Relaxed structures from a DFT study of Be on Mo's site in MoS2 (P63/mmc)

They can include metastable forms and reference structures, such as a clean host or a free molecule. Learned potentials proposed many of the starting structures, and made any amorphous part.

A periodic cell (BeMo17S36, charge -3, atomic moments summing to 0.8 μB), relaxed in r2SCAN+rVV10:
54
Lattice="9.5196 0 0 4.7598 8.2442 0 0 0 12.4361" pbc="T T T"
S 1.665 0.85 1.478
S 4.842 0.919 1.523
S 3.158 3.65 1.495
S 6.352 3.631 1.543
S 9.507 3.778 1.462
S 4.736 6.425 1.547
S 7.963 6.436 1.499
S 11.149 6.488 1.521
S 8.239 1.088 1.914
Mo 3.2 1.789 3.022
Mo 7.923 4.623 3.031
Mo 11.085 4.619 3.014
Mo 6.377 7.281 3.041
Mo 4.747 4.567 3.068
Mo 9.529 7.331 3.075
Mo 6.315 1.838 3.159
Mo 12.684 7.287 3.165
Be 9.283 1.66 3.727
S 1.546 0.897 4.544
S 9.494 3.614 4.528
S 3.123 3.636 4.569
S 6.353 3.701 4.629
S 4.796 6.385 4.635
S 7.941 6.409 4.613
S 4.713 0.909 4.654
S 11.075 6.365 4.652
S 7.789 0.822 4.877
S 3.162 1.821 7.778
S 6.336 1.823 7.779
S 9.512 1.823 7.778
S 4.749 4.569 7.782
S 7.927 4.571 7.784
S 11.095 4.566 7.782
S 6.337 7.316 7.782
S 9.509 7.319 7.781
S 12.685 7.314 7.777
Mo 1.582 0.907 9.339
Mo 4.751 0.912 9.338
Mo 7.93 0.906 9.331
Mo 3.167 3.652 9.34
Mo 6.341 3.657 9.339
Mo 9.514 3.658 9.343
Mo 4.753 6.406 9.341
Mo 7.926 6.406 9.343
Mo 11.103 6.404 9.338
S 3.161 1.816 10.905
S 6.342 1.817 10.895
S 9.509 1.818 10.897
S 4.752 4.568 10.901
S 7.924 4.568 10.9
S 11.095 4.569 10.901
S 6.336 7.322 10.903
S 9.514 7.32 10.9
S 12.682 7.322 10.897

A periodic cell (BeMo17S36, charge -3, atomic moments summing to 0.9 μB), relaxed in r2SCAN+rVV10:
54
Lattice="9.5196 0 0 4.7598 8.2442 0 0 0 12.4361" pbc="T T T"
S 1.603 0.857 1.528
S 9.498 3.703 1.487
S 7.939 6.403 1.533
S 4.791 0.88 1.578
S 3.174 3.639 1.556
S 6.334 3.594 1.605
S 4.711 6.419 1.621
S 11.113 6.43 1.58
S 8.079 0.982 1.881
Be 9.845 2.012 2.855
Mo 3.183 1.794 3.098
Mo 4.74 4.549 3.132
Mo 7.902 4.6 3.084
Mo 11.095 4.567 3.082
Mo 6.377 7.254 3.108
Mo 9.489 7.285 3.132
Mo 6.268 1.78 3.22
Mo 12.622 7.256 3.231
S 1.48 0.896 4.541
S 9.467 3.482 4.485
S 4.672 0.863 4.718
S 3.128 3.62 4.655
S 6.353 3.658 4.683
S 11.028 6.312 4.713
S 4.768 6.389 4.69
S 7.927 6.368 4.688
S 7.753 0.786 4.863
S 3.163 1.841 7.77
S 6.343 1.838 7.763
S 9.514 1.844 7.771
S 4.753 4.59 7.775
S 7.929 4.587 7.774
S 11.097 4.585 7.773
S 6.339 7.337 7.774
S 9.511 7.338 7.771
S 12.685 7.343 7.762
Mo 1.585 0.928 9.331
Mo 4.757 0.931 9.328
Mo 7.929 0.927 9.325
Mo 3.17 3.674 9.331
Mo 6.344 3.672 9.332
Mo 9.517 3.678 9.336
Mo 4.753 6.428 9.333
Mo 7.929 6.423 9.333
Mo 11.106 6.426 9.327
S 3.166 1.838 10.891
S 6.343 1.835 10.89
S 9.512 1.839 10.89
S 4.755 4.589 10.89
S 7.924 4.585 10.891
S 11.101 4.59 10.89
S 6.338 7.339 10.891
S 9.517 7.338 10.888
S 12.684 7.343 10.889

A periodic cell (BeMo17S36, charge -4), relaxed in r2SCAN+rVV10:
54
Lattice="9.5196 0 0 4.7598 8.2442 0 0 0 12.4361" pbc="T T T"
S 7.762 0.813 1.346
S 4.691 0.893 1.554
S 3.111 3.62 1.647
S 6.325 3.685 1.583
S 4.778 6.376 1.595
S 7.917 6.404 1.604
S 11.06 6.357 1.562
S 1.513 0.906 1.69
S 9.476 3.612 1.667
Be 9.219 1.652 2.438
Mo 6.282 1.82 3.06
Mo 9.515 7.319 3.147
Mo 12.662 7.271 3.063
Mo 3.198 1.775 3.205
Mo 4.73 4.553 3.154
Mo 7.9 4.604 3.173
Mo 11.073 4.61 3.198
Mo 6.359 7.279 3.188
S 8.235 1.087 4.292
S 4.829 0.895 4.721
S 3.138 3.64 4.721
S 6.337 3.623 4.674
S 9.496 3.731 4.743
S 4.72 6.409 4.683
S 7.947 6.408 4.716
S 11.133 6.468 4.71
S 1.657 0.842 4.767
S 3.165 1.828 7.763
S 6.342 1.827 7.763
S 9.508 1.832 7.764
S 4.754 4.584 7.757
S 7.923 4.571 7.758
S 11.096 4.577 7.758
S 6.341 7.323 7.766
S 9.514 7.327 7.764
S 12.685 7.333 7.764
Mo 1.582 0.919 9.32
Mo 4.758 0.922 9.326
Mo 7.926 0.92 9.332
Mo 3.168 3.67 9.326
Mo 6.338 3.659 9.323
Mo 9.509 3.669 9.325
Mo 4.755 6.414 9.326
Mo 7.93 6.399 9.327
Mo 11.102 6.404 9.324
S 3.162 1.83 10.884
S 6.339 1.833 10.889
S 9.514 1.832 10.887
S 4.754 4.58 10.888
S 7.918 4.572 10.89
S 11.098 4.576 10.888
S 6.343 7.329 10.883
S 9.516 7.325 10.885
S 12.686 7.322 10.883

A periodic cell (BeMo17S36, charge -4), relaxed in r2SCAN+rVV10:
54
Lattice="9.5196 0 0 4.7598 8.2442 0 0 0 12.4361" pbc="T T T"
S 7.899 0.888 1.488
S 9.532 3.725 1.496
S 11.116 6.418 1.525
S 4.734 0.903 1.555
S 3.181 3.616 1.61
S 6.349 3.674 1.553
S 4.823 6.423 1.616
S 7.931 6.462 1.587
S 1.437 0.995 1.848
Be 9.197 2.028 2.769
Mo 6.315 1.818 3.081
Mo 4.775 4.566 3.134
Mo 7.949 4.602 3.082
Mo 11.129 4.628 3.102
Mo 9.554 7.318 3.13
Mo 12.677 7.265 3.1
Mo 3.241 1.79 3.209
Mo 6.409 7.291 3.221
S 8.104 0.959 4.482
S 9.557 3.52 4.501
S 6.397 3.649 4.643
S 4.854 0.891 4.72
S 3.17 3.669 4.686
S 4.76 6.4 4.69
S 8.016 6.351 4.694
S 11.134 6.411 4.697
S 1.742 0.822 4.832
S 3.178 1.826 7.766
S 6.355 1.823 7.767
S 9.527 1.833 7.772
S 4.769 4.579 7.767
S 7.936 4.57 7.772
S 11.108 4.576 7.771
S 6.351 7.321 7.769
S 9.528 7.326 7.77
S 12.696 7.334 7.769
Mo 1.6 0.912 9.326
Mo 4.772 0.917 9.332
Mo 7.942 0.922 9.337
Mo 3.184 3.665 9.332
Mo 6.353 3.652 9.333
Mo 9.525 3.67 9.338
Mo 4.766 6.414 9.334
Mo 7.942 6.409 9.333
Mo 11.117 6.41 9.333
S 3.176 1.826 10.893
S 6.354 1.823 10.905
S 9.53 1.83 10.896
S 4.768 4.576 10.896
S 7.931 4.575 10.897
S 11.115 4.577 10.893
S 6.351 7.327 10.892
S 9.529 7.325 10.896
S 12.698 7.331 10.896

A periodic cell (BeMo17S36, atomic moments summing to 1.7 μB), relaxed in r2SCAN+rVV10:
54
Lattice="9.5196 0 0 4.7598 8.2442 0 0 0 12.4361" pbc="T T T"
S 4.787 0.958 1.484
S 3.144 3.694 1.455
S 6.352 3.697 1.474
S 9.499 3.747 1.525
S 4.756 6.47 1.483
S 7.931 6.465 1.46
S 11.114 6.495 1.473
S 1.576 0.935 1.558
S 8.049 1.022 1.63
Mo 3.17 1.835 2.996
Mo 6.34 1.873 3.035
Mo 4.742 4.609 3.017
Mo 11.07 4.649 2.985
Mo 7.919 4.659 3.019
Mo 6.37 7.332 3.035
Mo 9.517 7.371 3.027
Mo 12.683 7.359 3.038
Be 9.499 1.839 4.181
S 3.133 3.689 4.532
S 4.752 0.961 4.567
S 6.335 3.709 4.569
S 9.503 3.806 4.642
S 4.752 6.438 4.576
S 11.094 6.449 4.572
S 7.944 6.452 4.594
S 1.682 0.875 4.678
S 7.819 0.888 4.726
S 3.189 1.831 7.768
S 6.355 1.831 7.768
S 9.532 1.829 7.762
S 4.771 4.576 7.772
S 7.941 4.578 7.767
S 11.122 4.578 7.767
S 6.358 7.321 7.768
S 9.532 7.326 7.769
S 12.706 7.322 7.767
Mo 1.605 0.917 9.316
Mo 4.777 0.919 9.323
Mo 7.95 0.918 9.316
Mo 3.188 3.665 9.326
Mo 6.364 3.665 9.325
Mo 9.536 3.667 9.316
Mo 4.776 6.415 9.325
Mo 7.949 6.413 9.323
Mo 11.124 6.414 9.322
S 3.181 1.825 10.876
S 6.362 1.826 10.875
S 9.532 1.829 10.866
S 4.771 4.577 10.874
S 7.95 4.576 10.873
S 11.112 4.578 10.875
S 6.359 7.331 10.874
S 9.533 7.327 10.873
S 12.703 7.331 10.874

A periodic cell (BeMo17S36, charge +2), relaxed in r2SCAN+rVV10:
54
Lattice="9.5196 0 0 4.7598 8.2442 0 0 0 12.4361" pbc="T T T"
S 3.14 3.683 1.433
S 7.929 6.476 1.412
S 11.124 6.497 1.446
S 1.568 0.949 1.542
S 4.795 0.962 1.46
S 6.362 3.686 1.451
S 9.498 3.782 1.475
S 4.756 6.463 1.456
S 8.098 1.045 1.653
Mo 3.171 1.823 2.971
Mo 6.346 1.861 3.027
Mo 4.743 4.601 2.996
Mo 7.905 4.685 2.987
Mo 11.062 4.651 2.955
Mo 6.368 7.306 3.012
Mo 9.518 7.375 3.003
Mo 12.686 7.363 3.012
Be 9.485 1.836 4.295
S 3.116 3.682 4.507
S 6.347 3.71 4.549
S 11.094 6.444 4.548
S 4.746 0.958 4.553
S 9.491 3.833 4.632
S 4.75 6.426 4.56
S 7.948 6.46 4.587
S 1.689 0.854 4.672
S 7.792 0.867 4.746
S 3.191 1.832 7.787
S 6.354 1.832 7.788
S 9.533 1.83 7.78
S 4.772 4.575 7.79
S 7.941 4.579 7.784
S 11.122 4.578 7.784
S 6.357 7.319 7.786
S 9.531 7.327 7.785
S 12.709 7.319 7.786
Mo 1.605 0.917 9.332
Mo 4.778 0.919 9.341
Mo 7.95 0.918 9.329
Mo 3.189 3.666 9.343
Mo 6.365 3.665 9.342
Mo 9.536 3.668 9.332
Mo 4.777 6.415 9.345
Mo 7.949 6.413 9.34
Mo 11.124 6.415 9.338
S 3.179 1.824 10.885
S 6.366 1.824 10.886
S 9.53 1.829 10.873
S 4.772 4.578 10.885
S 7.948 4.578 10.883
S 11.113 4.579 10.882
S 6.36 7.332 10.884
S 9.531 7.324 10.881
S 12.701 7.334 10.883

A periodic cell (BeMo37S76, charge -2, atomic moments summing to 1.7 μB), relaxed in r2SCAN+rVV10:
114
Lattice="-11.1062 -8.2442 0 1.5866 -13.7404 0 -3.1732 -5.4962 12.4361" pbc="T T T"
S -0.139 -12.928 1.326
S -1.622 -15.631 1.527
S -3.201 -12.854 1.526
S -1.562 -10.046 1.543
S -9.525 -18.37 1.641
S -6.383 -18.374 1.649
S -7.931 -15.597 1.595
S -4.771 -15.62 1.575
S -6.328 -12.852 1.567
S -9.498 -12.826 1.575
S -11.048 -10.064 1.577
S -7.876 -10.104 1.583
S -4.727 -10.096 1.569
S -6.326 -7.352 1.605
S -3.147 -7.33 1.574
S 0.021 -7.316 1.576
S -4.769 -4.606 1.588
S -1.57 -4.574 1.569
S -7.934 -21.104 1.665
Be -9.749 -20.315 2.416
Mo -0.036 -14.686 3.034
Mo -1.598 -11.897 3.022
Mo -6.332 -14.669 3.131
Mo -3.168 -14.68 3.101
Mo -9.505 -14.646 3.139
Mo -11.086 -11.902 3.123
Mo -7.894 -11.936 3.132
Mo -4.734 -11.939 3.115
Mo -6.294 -9.198 3.145
Mo -3.14 -9.174 3.119
Mo -0.014 -9.129 3.148
Mo -4.724 -6.436 3.14
Mo -1.563 -6.398 3.127
Mo -3.169 -3.675 3.123
Mo -6.288 -20.206 3.209
Mo -7.948 -17.386 3.199
Mo -4.763 -17.433 3.154
Mo -9.417 -9.211 3.18
S -10.774 -20.911 4.267
S -3.101 -12.837 4.639
S -9.513 -18.255 4.714
S -6.352 -18.347 4.727
S -3.155 -18.335 4.693
S -4.741 -15.584 4.683
S -1.563 -15.551 4.654
S -11.1 -15.548 4.696
S -7.917 -15.538 4.709
S -9.506 -12.812 4.687
S -6.305 -12.848 4.687
S -7.852 -10.138 4.712
S -4.703 -10.115 4.682
S -1.559 -10.126 4.656
S -11.116 -10.04 4.651
S -6.266 -7.373 4.718
S -3.13 -7.345 4.684
S -1.57 -4.565 4.68
S -7.792 -21.18 4.762
S -11.104 -22.894 7.772
S -9.519 -20.151 7.771
S -6.346 -20.152 7.771
S -11.104 -17.403 7.771
S -7.934 -17.401 7.77
S -4.758 -17.402 7.772
S -1.585 -17.401 7.775
S -12.69 -14.652 7.774
S -9.519 -14.653 7.776
S -6.346 -14.653 7.775
S -3.169 -14.652 7.772
S -11.105 -11.905 7.776
S -7.934 -11.907 7.778
S -4.757 -11.907 7.775
S -1.58 -11.909 7.772
S -9.52 -9.16 7.774
S -6.347 -9.16 7.775
S -3.171 -9.16 7.772
S -4.758 -6.409 7.773
Mo -9.52 -23.814 9.332
Mo -11.103 -21.066 9.333
Mo -7.932 -21.067 9.328
Mo -12.69 -18.319 9.329
Mo -9.519 -18.319 9.328
Mo -6.347 -18.318 9.327
Mo -3.172 -18.318 9.331
Mo -11.106 -15.571 9.33
Mo -7.932 -15.57 9.33
Mo -4.757 -15.567 9.327
Mo -1.584 -15.568 9.33
Mo -12.692 -12.821 9.332
Mo -9.52 -12.822 9.335
Mo -6.345 -12.821 9.333
Mo -3.169 -12.822 9.33
Mo -7.934 -10.075 9.333
Mo -4.758 -10.074 9.33
Mo -6.345 -7.327 9.328
Mo -3.17 -7.327 9.327
S -11.106 -22.899 10.891
S -7.934 -22.898 10.889
S -12.69 -20.15 10.888
S -9.516 -20.15 10.888
S -6.345 -20.15 10.884
S -11.105 -17.403 10.886
S -7.933 -17.403 10.884
S -4.762 -17.398 10.881
S -1.586 -17.401 10.888
S -12.692 -14.654 10.888
S -9.519 -14.655 10.889
S -6.345 -14.655 10.887
S -3.17 -14.654 10.887
S -11.108 -11.906 10.892
S -7.933 -11.906 10.891
S -4.756 -11.906 10.887
S -6.345 -9.158 10.886
S -3.171 -9.158 10.886
S -4.757 -6.415 10.881

A periodic cell (BeMo37S76, atomic moments summing to 1.7 μB), relaxed in r2SCAN+rVV10:
114
Lattice="-11.1062 -8.2442 0 1.5866 -13.7404 0 -3.1732 -5.4962 12.4361" pbc="T T T"
S -6.389 -18.344 1.446
S -9.426 -7.41 1.449
S -9.546 -18.196 1.451
S -4.763 -15.577 1.501
S -7.94 -15.506 1.473
S -9.541 -12.801 1.496
S -6.335 -12.83 1.5
S -7.906 -10.121 1.48
S -4.739 -10.1 1.501
S -1.577 -10.121 1.541
S -11.146 -10.043 1.538
S -6.292 -7.368 1.47
S -3.169 -7.341 1.5
S -0.032 -7.277 1.484
S -4.773 -4.585 1.49
S -1.608 -4.561 1.507
S -1.574 -15.537 1.552
S -3.129 -12.832 1.554
S 0.327 -12.635 1.947
Mo -6.341 -20.229 2.962
Mo -7.997 -17.362 2.963
Mo -4.8 -17.43 3.026
Mo -9.539 -14.632 3.044
Mo -9.479 -9.211 3.032
Mo -6.333 -9.188 3.044
Mo -0.026 -9.095 3.036
Mo -4.76 -6.42 3.047
Mo -6.351 -14.658 3.053
Mo -3.193 -14.671 3.089
Mo -11.123 -11.901 3.068
Mo -7.932 -11.925 3.054
Mo -4.764 -11.917 3.071
Mo -3.175 -9.168 3.068
Mo -1.608 -6.394 3.059
Mo -3.201 -3.672 3.067
Mo -0.029 -14.681 3.169
Mo -1.62 -11.919 3.172
Be -9.781 -20.302 3.855
S -6.437 -18.373 4.512
S -7.954 -21.104 4.557
S -9.563 -18.321 4.559
S -3.222 -18.336 4.603
S -7.958 -15.584 4.581
S -4.8 -15.618 4.612
S -11.122 -15.538 4.612
S -9.529 -12.822 4.615
S -6.359 -12.839 4.617
S -11.088 -10.088 4.64
S -7.913 -10.1 4.609
S -4.764 -10.083 4.622
S -1.589 -10.049 4.641
S -6.365 -7.342 4.578
S -3.187 -7.326 4.615
S -1.611 -4.575 4.623
S -1.644 -15.626 4.66
S -3.241 -12.85 4.663
S -0.187 -12.934 4.891
S -6.347 -20.152 7.749
S -7.932 -17.406 7.749
S -4.761 -17.405 7.749
S -9.519 -14.658 7.749
S -6.345 -14.658 7.75
S -7.932 -11.907 7.75
S -4.76 -6.412 7.749
S -11.104 -22.908 7.761
S -9.519 -20.153 7.753
S -11.107 -17.405 7.752
S -1.584 -17.403 7.753
S -12.693 -14.656 7.751
S -3.172 -14.656 7.755
S -11.106 -11.907 7.753
S -4.759 -11.907 7.754
S -1.592 -11.903 7.761
S -9.52 -9.161 7.753
S -6.346 -9.158 7.751
S -3.172 -9.159 7.754
Mo -9.518 -23.818 9.314
Mo -11.107 -21.069 9.308
Mo -7.931 -21.068 9.308
Mo -12.693 -18.317 9.313
Mo -9.518 -18.32 9.307
Mo -6.345 -18.321 9.307
Mo -3.172 -18.32 9.304
Mo -11.106 -15.572 9.306
Mo -7.932 -15.574 9.305
Mo -4.759 -15.575 9.307
Mo -1.587 -15.574 9.313
Mo -12.692 -12.825 9.309
Mo -9.519 -12.825 9.305
Mo -6.346 -12.825 9.306
Mo -3.175 -12.824 9.312
Mo -7.932 -10.075 9.307
Mo -4.76 -10.074 9.308
Mo -6.346 -7.325 9.306
Mo -3.174 -7.325 9.308
S -11.108 -22.899 10.868
S -7.931 -22.9 10.864
S -12.693 -20.152 10.866
S -9.519 -20.152 10.861
S -6.344 -20.151 10.863
S -11.103 -17.403 10.863
S -7.93 -17.405 10.862
S -4.756 -17.407 10.864
S -1.588 -17.407 10.865
S -12.692 -14.657 10.863
S -9.518 -14.657 10.86
S -6.345 -14.658 10.861
S -3.175 -14.658 10.866
S -11.104 -11.914 10.865
S -7.932 -11.908 10.86
S -4.763 -11.907 10.863
S -6.346 -9.157 10.863
S -3.176 -9.156 10.865
S -4.76 -6.407 10.864

A periodic cell (BeMo37S76, charge -1, atomic moments summing to 0.9 μB), relaxed in r2SCAN+rVV10:
114
Lattice="-11.1062 -8.2442 0 1.5866 -13.7404 0 -3.1732 -5.4962 12.4361" pbc="T T T"
S -9.392 -7.436 1.441
S -6.391 -18.345 1.46
S -9.554 -18.21 1.482
S -4.765 -15.574 1.51
S -7.943 -15.508 1.487
S -9.539 -12.796 1.51
S -6.33 -12.833 1.511
S -7.888 -10.13 1.489
S -4.733 -10.103 1.513
S -1.584 -10.113 1.539
S -6.287 -7.367 1.482
S -3.164 -7.333 1.513
S -0.032 -7.277 1.502
S -4.773 -4.58 1.502
S -1.604 -4.552 1.52
S -1.579 -15.535 1.557
S -3.12 -12.822 1.57
S -11.142 -10.033 1.55
S 0.34 -12.642 1.975
Mo -6.332 -20.219 2.972
Mo -8.004 -17.362 2.985
Mo -4.801 -17.424 3.037
Mo -9.456 -9.216 3.034
Mo -0.043 -9.108 3.045
Mo -6.351 -14.658 3.064
Mo -3.194 -14.67 3.098
Mo -9.536 -14.627 3.058
Mo -11.119 -11.893 3.08
Mo -7.925 -11.928 3.066
Mo -4.761 -11.921 3.083
Mo -6.324 -9.189 3.054
Mo -3.171 -9.164 3.078
Mo -4.757 -6.417 3.057
Mo -1.602 -6.384 3.072
Mo -3.2 -3.664 3.078
Mo -0.043 -14.669 3.175
Mo -1.607 -11.881 3.181
Be -9.762 -20.309 3.854
S -6.433 -18.377 4.526
S -7.939 -21.113 4.558
S -9.555 -18.331 4.558
S -3.222 -18.332 4.611
S -7.957 -15.578 4.596
S -4.801 -15.615 4.622
S -11.12 -15.541 4.621
S -9.528 -12.816 4.627
S -6.353 -12.841 4.63
S -11.081 -10.068 4.639
S -7.902 -10.102 4.619
S -4.758 -10.083 4.632
S -6.36 -7.341 4.586
S -3.184 -7.32 4.625
S -1.606 -4.565 4.634
S -1.648 -15.619 4.67
S -3.226 -12.842 4.667
S -1.594 -10.034 4.659
S -0.176 -12.925 4.896
S -11.104 -22.906 7.765
S -9.519 -20.153 7.755
S -6.346 -20.151 7.752
S -11.106 -17.404 7.755
S -7.931 -17.406 7.751
S -4.759 -17.404 7.753
S -1.583 -17.402 7.758
S -12.692 -14.655 7.755
S -9.518 -14.657 7.752
S -6.343 -14.657 7.754
S -3.171 -14.655 7.76
S -11.106 -11.906 7.757
S -7.931 -11.907 7.753
S -4.758 -11.906 7.757
S -1.591 -11.903 7.764
S -9.52 -9.16 7.756
S -6.345 -9.157 7.754
S -3.172 -9.158 7.758
S -4.759 -6.41 7.754
Mo -9.517 -23.817 9.318
Mo -11.107 -21.068 9.312
Mo -7.93 -21.067 9.311
Mo -12.693 -18.317 9.317
Mo -9.517 -18.319 9.31
Mo -6.344 -18.32 9.31
Mo -3.171 -18.318 9.309
Mo -11.105 -15.572 9.31
Mo -7.931 -15.573 9.308
Mo -4.758 -15.573 9.313
Mo -1.586 -15.573 9.319
Mo -12.691 -12.824 9.314
Mo -9.518 -12.824 9.309
Mo -6.345 -12.824 9.31
Mo -3.174 -12.824 9.317
Mo -7.931 -10.074 9.31
Mo -4.76 -10.074 9.313
Mo -6.345 -7.324 9.311
Mo -3.173 -7.325 9.312
S -11.106 -22.899 10.873
S -7.93 -22.899 10.868
S -12.692 -20.152 10.872
S -9.518 -20.151 10.865
S -6.344 -20.15 10.868
S -11.102 -17.403 10.867
S -7.93 -17.404 10.865
S -4.755 -17.406 10.869
S -1.586 -17.406 10.872
S -12.691 -14.657 10.868
S -9.517 -14.656 10.864
S -6.345 -14.656 10.866
S -3.174 -14.657 10.873
S -11.102 -11.912 10.87
S -7.931 -11.907 10.864
S -4.762 -11.906 10.868
S -6.346 -9.156 10.867
S -3.175 -9.155 10.87
S -4.76 -6.406 10.869

A periodic cell (BeMo37S76, charge +1, atomic moments summing to 0.8 μB), relaxed in r2SCAN+rVV10:
114
Lattice="-11.1062 -8.2442 0 1.5866 -13.7404 0 -3.1732 -5.4962 12.4361" pbc="T T T"
S -6.393 -18.299 1.479
S -9.534 -18.215 1.513
S -4.777 -15.552 1.472
S -7.938 -15.493 1.47
S -1.606 -15.539 1.488
S -9.534 -12.76 1.476
S -6.359 -12.781 1.476
S -3.208 -12.803 1.478
S -1.56 -10.056 1.472
S -11.117 -10.01 1.503
S -7.938 -10.036 1.493
S -4.758 -10.042 1.474
S -6.341 -7.303 1.486
S -3.176 -7.297 1.473
S -0.021 -7.239 1.468
S -4.779 -4.552 1.473
S -1.603 -4.524 1.478
S -8.009 -20.981 1.64
S 0.016 -12.758 1.596
Mo -6.342 -20.158 3.037
Mo -4.786 -17.384 3.028
Mo -7.954 -17.315 3.016
Mo -9.533 -14.59 3.029
Mo -6.351 -14.612 3.029
Mo -3.202 -14.632 3.037
Mo -11.118 -11.858 3.041
Mo -7.941 -11.871 3.038
Mo -4.777 -11.866 3.034
Mo -1.614 -11.924 3.017
Mo -6.336 -9.132 3.042
Mo -3.165 -9.134 3.025
Mo 0.013 -9.063 3.002
Mo -4.758 -6.376 3.033
Mo -1.605 -6.358 3.031
Mo -3.199 -3.634 3.035
Mo -0.031 -14.64 3.06
Mo -9.511 -9.136 3.067
Be -9.525 -20.124 4.375
S -6.39 -18.29 4.567
S -3.196 -18.292 4.591
S -4.782 -15.555 4.59
S -1.631 -15.561 4.599
S -11.125 -15.497 4.581
S -7.938 -15.497 4.583
S -9.53 -12.775 4.596
S -6.356 -12.79 4.59
S -3.21 -12.799 4.59
S -7.912 -10.064 4.604
S -1.555 -10.05 4.55
S -11.12 -10.044 4.603
S -4.746 -10.041 4.594
S -6.322 -7.301 4.594
S -3.172 -7.302 4.586
S -1.608 -4.534 4.592
S -7.817 -21.103 4.742
S -9.528 -18.136 4.681
S -0.131 -12.858 4.723
S -11.102 -22.907 7.741
S -9.517 -20.155 7.742
S -6.341 -20.153 7.741
S -11.108 -17.407 7.739
S -7.927 -17.406 7.739
S -4.76 -17.408 7.736
S -1.584 -17.406 7.732
S -12.691 -14.66 7.734
S -9.517 -14.66 7.737
S -6.343 -14.662 7.737
S -3.171 -14.66 7.736
S -11.104 -11.909 7.738
S -7.933 -11.912 7.737
S -4.758 -11.912 7.734
S -1.588 -11.907 7.74
S -9.52 -9.168 7.743
S -6.346 -9.163 7.736
S -3.169 -9.165 7.736
S -4.757 -6.417 7.734
Mo -9.519 -23.822 9.301
Mo -11.107 -21.073 9.293
Mo -7.928 -21.073 9.295
Mo -12.692 -18.322 9.296
Mo -9.517 -18.321 9.293
Mo -6.341 -18.323 9.296
Mo -3.169 -18.324 9.287
Mo -11.105 -15.575 9.292
Mo -7.929 -15.575 9.294
Mo -4.755 -15.577 9.293
Mo -1.585 -15.576 9.292
Mo -12.692 -12.827 9.289
Mo -9.519 -12.828 9.292
Mo -6.345 -12.828 9.29
Mo -3.172 -12.827 9.292
Mo -7.931 -10.081 9.294
Mo -4.759 -10.079 9.289
Mo -6.342 -7.331 9.292
Mo -3.171 -7.33 9.29
S -7.931 -22.904 10.85
S -12.693 -20.157 10.847
S -9.517 -20.154 10.845
S -6.341 -20.155 10.849
S -11.104 -17.405 10.848
S -7.93 -17.406 10.848
S -4.751 -17.411 10.849
S -1.584 -17.409 10.843
S -12.692 -14.655 10.846
S -9.52 -14.658 10.846
S -6.342 -14.659 10.845
S -3.167 -14.659 10.848
S -7.932 -11.912 10.846
S -4.759 -11.911 10.843
S -6.343 -9.163 10.845
S -3.175 -9.161 10.846
S -4.757 -6.411 10.845
S -11.11 -22.903 10.851
S -11.108 -11.918 10.851

A periodic cell (BeMo37S76, charge -4), relaxed in r2SCAN+rVV10:
114
Lattice="-11.1062 -8.2442 0 1.5866 -13.7404 0 -3.1732 -5.4962 12.4361" pbc="T T T"
S -0.145 -12.918 1.352
S -1.638 -15.624 1.538
S -3.227 -12.859 1.534
S -6.394 -18.36 1.647
S -7.95 -15.585 1.603
S -4.796 -15.611 1.59
S -9.514 -12.818 1.587
S -6.35 -12.842 1.579
S -11.07 -10.08 1.574
S -7.908 -10.089 1.589
S -4.747 -10.094 1.582
S -1.564 -10.052 1.572
S -6.352 -7.347 1.608
S -3.169 -7.332 1.585
S 0.003 -7.305 1.587
S -4.791 -4.607 1.598
S -1.599 -4.57 1.58
S -7.982 -21.072 1.687
S -9.542 -18.369 1.68
Be -9.786 -20.317 2.467
Mo -0.033 -14.704 3.044
Mo -1.635 -11.925 3.042
Mo -6.362 -14.658 3.145
Mo -3.191 -14.678 3.114
Mo -11.111 -11.899 3.13
Mo -7.91 -11.916 3.142
Mo -4.754 -11.94 3.129
Mo -3.159 -9.174 3.129
Mo -1.584 -6.392 3.136
Mo -3.201 -3.667 3.133
Mo -6.31 -20.189 3.208
Mo -7.938 -17.371 3.205
Mo -4.784 -17.431 3.162
Mo -9.525 -14.635 3.153
Mo -9.476 -9.222 3.175
Mo -6.322 -9.188 3.152
Mo -0.024 -9.1 3.17
Mo -4.751 -6.44 3.15
S -10.81 -20.906 4.291
S -6.373 -18.344 4.728
S -3.18 -18.335 4.704
S -9.541 -18.227 4.749
S -4.765 -15.582 4.694
S -11.119 -15.529 4.712
S -7.94 -15.535 4.726
S -1.578 -15.546 4.666
S -9.525 -12.799 4.695
S -6.331 -12.835 4.7
S -3.131 -12.845 4.665
S -7.895 -10.111 4.717
S -4.727 -10.108 4.689
S -1.572 -10.13 4.659
S -11.144 -10.049 4.662
S -6.304 -7.367 4.727
S -3.152 -7.345 4.693
S -1.598 -4.561 4.686
S -7.85 -21.145 4.758
S -11.106 -22.894 7.774
S -9.52 -20.149 7.77
S -6.349 -20.15 7.768
S -11.105 -17.4 7.77
S -7.936 -17.4 7.769
S -4.758 -17.4 7.774
S -1.587 -17.4 7.778
S -9.522 -14.651 7.777
S -6.346 -14.652 7.777
S -3.17 -14.653 7.775
S -12.693 -14.65 7.778
S -11.108 -11.904 7.779
S -7.937 -11.906 7.779
S -4.758 -11.906 7.777
S -1.581 -11.908 7.773
S -9.523 -9.156 7.771
S -6.349 -9.157 7.773
S -3.173 -9.157 7.773
S -4.759 -6.407 7.776
Mo -9.521 -23.812 9.336
Mo -11.104 -21.065 9.335
Mo -7.933 -21.065 9.328
Mo -12.692 -18.317 9.332
Mo -9.52 -18.317 9.328
Mo -6.347 -18.316 9.331
Mo -3.174 -18.316 9.337
Mo -11.108 -15.57 9.334
Mo -7.934 -15.569 9.332
Mo -4.758 -15.567 9.332
Mo -1.585 -15.567 9.335
Mo -12.694 -12.819 9.338
Mo -9.523 -12.82 9.339
Mo -6.347 -12.82 9.335
Mo -3.17 -12.821 9.333
Mo -7.936 -10.071 9.332
Mo -4.76 -10.073 9.332
Mo -6.348 -7.323 9.329
Mo -3.173 -7.325 9.332
S -11.107 -22.897 10.896
S -7.934 -22.895 10.892
S -12.691 -20.148 10.891
S -9.517 -20.148 10.89
S -6.348 -20.149 10.887
S -11.107 -17.402 10.889
S -7.935 -17.401 10.887
S -4.764 -17.397 10.888
S -1.588 -17.399 10.896
S -12.694 -14.652 10.895
S -9.521 -14.655 10.893
S -6.347 -14.653 10.891
S -3.171 -14.652 10.894
S -11.11 -11.903 10.898
S -7.934 -11.903 10.893
S -4.758 -11.905 10.891
S -6.348 -9.156 10.888
S -3.173 -9.158 10.89
S -4.76 -6.413 10.887
